Relaxed structures: HfW2O8

In HfW2O8, a fraction x of the W atoms was replaced by Mo. Every composition used one cell of 11 atoms with 2 of these sites, and the atoms and the lattice relaxed.

HfW2O8 (P-3m1), relaxed in LDA (GPAW):
{"group": "P-3m1", "cell": {"a": 5.806, "c": 5.823}, "sites": [["Hf", "1a", 0, 0, 0], ["O", "2d", "1/3", "2/3", 0.5921], ["O", "6i", 0.1665, 0.333, 0.2001], ["W", "2d", "1/3", "2/3", 0.2992]]}

HfMoWO8 (P3m1), unstable to distortion according to a learned potential, relaxed in rVV10 (our DFT code) (doubtful: it relaxed to a cell whose proportions differ from the given one's by over 8%):
{"group": "P3m1", "cell": {"a": 5.949, "c": 5.744}, "sites": [["Hf", "1a", 0, 0, 0.0014], ["Mo", "1b", "1/3", "2/3", 0.3055], ["O", "1b", "1/3", "2/3", 0.6056], ["O", "1c", "2/3", "1/3", 0.3915], ["O", "3d", 0.1671, 0.3343, 0.2055], ["O", "3d", 0.3321, 0.1661, 0.7948], ["W", "1c", "2/3", "1/3", 0.6951]]}

HfMoWO8 (P3m1), unstable to distortion according to a learned potential, relaxed in r2SCAN+D3(BJ) (our DFT code):
{"group": "P3m1", "cell": {"a": 5.864, "c": 5.867}, "sites": [["Hf", "1a", 0, 0, 0.0012], ["Mo", "1b", "1/3", "2/3", 0.2989], ["O", "1b", "1/3", "2/3", 0.5889], ["O", "1c", "2/3", "1/3", 0.4086], ["O", "3d", 0.1672, 0.3343, 0.1999], ["O", "3d", 0.3325, 0.1662, 0.8004], ["W", "1c", "2/3", "1/3", 0.7018]]}

HfMoWO8 (P3m1), unstable to distortion according to a learned potential, relaxed in LDA (GPAW):
{"group": "P3m1", "cell": {"a": 5.794, "c": 5.818}, "sites": [["Hf", "1a", 0, 0, 0.0019], ["Mo", "1b", "1/3", "2/3", 0.2996], ["O", "1b", "1/3", "2/3", 0.5885], ["O", "1c", "2/3", "1/3", 0.4079], ["O", "3d", 0.1676, 0.3352, 0.2006], ["O", "3d", 0.3322, 0.1661, 0.7999], ["W", "1c", "2/3", "1/3", 0.7009]]}

HfMo2O8 (P-3m1), relaxed in r2SCAN+D3(BJ) (our DFT code):
{"group": "P-3m1", "cell": {"a": 5.857, "c": 5.858}, "sites": [["Hf", "1a", 0, 0, 0], ["Mo", "2d", "1/3", "2/3", 0.2991], ["O", "2d", "1/3", "2/3", 0.5893], ["O", "6i", 0.1669, 0.3337, 0.2002]]}
